Computed properties of Sc4SnO8 (C2/m)

Sc4SnO8 was modelled from Ga4GeO8 (C2/m) by replacing Ga by Sc, then replacing Ge by Sn.

How was it computed?
Structure relaxed by r2SCAN in our DFT code. Also run on that structure: the hybrid HSE06 (our DFT code). Relaxed separately: PBEsol (our DFT code) and the machine-learned potential SevenNet-l3i5.

Computing times, on virtual CPUs of a shared AMD EPYC server
Method | k-points | One run
r2SCAN (our DFT code) | 8×8×8 | 2.1 min on 1 CPU
PBEsol (our DFT code) | 8×8×8 | 2 min on 1 CPU
r2SCAN+D3(BJ) (our DFT code) | 8×8×8 | 92 s on 1 CPU
TASK (VASP) | 8×8×8 | not given
HSE06 (our DFT code) | 5×5×5 | 48 s on 4 CPUs
DD-r2SCANH (our DFT code) | 5×5×5 | 65 s on 4 CPUs
SevenNet-l3i5 | n/a | under 1 s on 1 CPU
One run is the wall time to compute the 13-atom cell from scratch, at fixed geometry with those k-points, plus any analysis of its bands, orbitals and charges, which differs between methods. One run of DD-r2SCANH (our DFT code) leaves out the run for its permittivity.

What does the calculation predict?
Property | r2SCAN | HSE06 | PBEsol | SevenNet-l3i5
Band gap (eV) | 4.41 | 5.50 | 3.76 | n/a
Formation energy (eV/atom) | −3.308 | n/a | −3.111 | −3.030
Volume per atom (Å³) | 12.67 | n/a | 12.57 | 13.18
Mean static permittivity | 14.5 | n/a | 15.6 | n/a
Bulk modulus (GPa) | n/a | n/a | 114 | 107
Harmonic-mean electron mass (m_e) | 0.765 | n/a | 0.683 | n/a
Long-wavelength refractive index | 2.00 | n/a | 2.09 | n/a
Shear modulus (GPa) | n/a | n/a | 52 | 47
Debye temperature from elasticity (K) | n/a | n/a | 497 | 476
Highest TO phonon at Γ (cm⁻¹) | 693 | n/a | 677 | 650

In r2SCAN the gap is indirect; the valence edge is mainly O p.

What is known of its stability?
At 0 K, r2SCAN finds no imaginary vibration at the zone centre.

Where are the atoms?
Monoclinic, C2/m (No. 12), with a = 11.899 Å, b = 3.173 Å, c = 10.339 Å, β = 122.4°
O 4i (0.1173, 0, 0.7141), 4i (0.1172, 0, 0.2400), 4i (0.3550, 0, 0.5218), 4i (0.4045, 0, 0.0318)
Sc 4i (0.2331, 0, 0.6262), 4i (0.4704, 0, 0.2617)
Sn 2a (0, 0, 0)

Sc has 6 O at 1.99 to 2.46 Å; Sn has 6 O at 2.08 to 2.10 Å.